Relaxed structures: WMo4

Shear strain was applied to WMo4 between [001] and [010]. The strain is the decrease of the right angle between them, in hundredths of a radian. Indices refer to the conventional cell of the ordered crystal (Fmmm). On the cubic axes of the simpler crystal in which Mo and W aren't told apart, [001] is of the type <110> and [010] is of the type <110>. Only the atoms relaxed in the strained cells.

WMo4 (Fmmm), +1.8% shear strain between [001] and [010], relaxed in PBEsol (VASP):
{"group": "C2/m", "cell": {"a": 4.439, "b": 3.139, "c": 11.264, "beta": 100.33}, "sites": [["Mo", "4i", 0.1003, 0, 0.2008], ["Mo", "4i", 0.2001, 0.5, 0.4004], ["W", "2b", 0, 0.5, 0]]}

WMo4 (Fmmm), +3.6% shear strain between [001] and [010], relaxed in PBEsol (VASP):
{"group": "C2/m", "cell": {"a": 4.44, "b": 3.139, "c": 11.226, "beta": 99.34}, "sites": [["Mo", "4i", 0.1003, 0, 0.2008], ["Mo", "4i", 0.2, 0.5, 0.4004], ["W", "2b", 0, 0.5, 0]]}

WMo4 (Fmmm), +5.4% shear strain between [001] and [010], relaxed in PBEsol (VASP):
{"group": "C2/m", "cell": {"a": 4.441, "b": 3.139, "c": 11.189, "beta": 98.34}, "sites": [["Mo", "4i", 0.1003, 0, 0.2008], ["Mo", "4i", 0.2, 0.5, 0.4004], ["W", "2b", 0, 0.5, 0]]}
